Computed properties of Sn3BiSbSe6 (P312)

Sn3BiSbSe6 was derived from Sn3Sb2Se6 (P-3) by replacing 50% of the Sb by Bi in an ordered pattern.

The geometry is from r2SCAN (our DFT code, 500 eV cutoff) under symmetry constraints. Values from PBEsol (our DFT code) and the hybrid HSEsol+SOC (our DFT code) follow a separate relaxation.

Computing times, on virtual CPUs of a shared AMD EPYC server
Method | k-points | One run
r2SCAN (our DFT code) | 5×5×4 | 80 s on 1 CPU
PBEsol (our DFT code) | 5×5×4 | 44 s on 1 CPU
r2SCAN-L (VASP) | 5×5×4 | not given
r2SCAN+rVV10 (our DFT code) | 5×5×4 | 47 s on 1 CPU
HSEsol+SOC (our DFT code) | 5×5×4 | 4.6 min on 16 CPUs
HSE06 (our DFT code) | 5×5×4 | 66 s on 8 CPUs
One run is the wall time to compute the 11-atom cell from scratch, at fixed geometry with those k-points, plus any analysis of its bands, orbitals and charges, which differs between methods.

A machine-learned potential finds that this structure, once disturbed, distorts and gains at least 5 meV per atom. HSEsol+SOC tends to make a metal's bands too wide and its moments too large, so a GGA is often nearer to measurement. HSEsol is HSE06's screened hybrid on PBEsol in place of PBE. The density of states is a broadened average over interpolated bands, and can be 20% or more from the value at the Fermi level itself.

The crystal is trigonal (P312). Its primitive cell in extended XYZ format, in Å:
11
Lattice="7.122 0 0 -3.561 6.1678 0 0 0 7.3573" pbc="T T T"
Se 5.873 2.102 5.586
Se 4.757 4.035 1.772
Se 2.365 4.035 5.586
Se 1.249 2.102 1.772
Se 2.445 0.031 5.586
Se 4.677 0.031 1.772
Sn 0 0 0
Sn 0 4.112 3.679
Sn 3.561 2.056 3.679
Bi 0 4.112 0
Sb 3.561 2.056 0

Property | Method and value
Formation energy (eV/atom) | r2SCAN gives −0.312, PBEsol gives −0.323
Volume per atom (Å³) | r2SCAN gives 29.38, PBEsol gives 28.25, HSEsol+SOC gives 28.19
Bulk modulus (GPa) | PBEsol gives 41
Density of states within 0.4 eV of E_F (states/eV per atom) | r2SCAN gives 0.12, PBEsol gives 0.17, HSEsol+SOC gives 0.13
Shear modulus (GPa) | PBEsol gives 19
Debye temperature from elasticity (K) | PBEsol gives 190

It has no band gap in r2SCAN, and the states at the Fermi level are mainly Sn p and Se p. It has none in HSEsol+SOC or HSE06 either.

At 0 K, r2SCAN finds it unstable, with imaginary vibration at the zone centre (down to 76i cm⁻¹).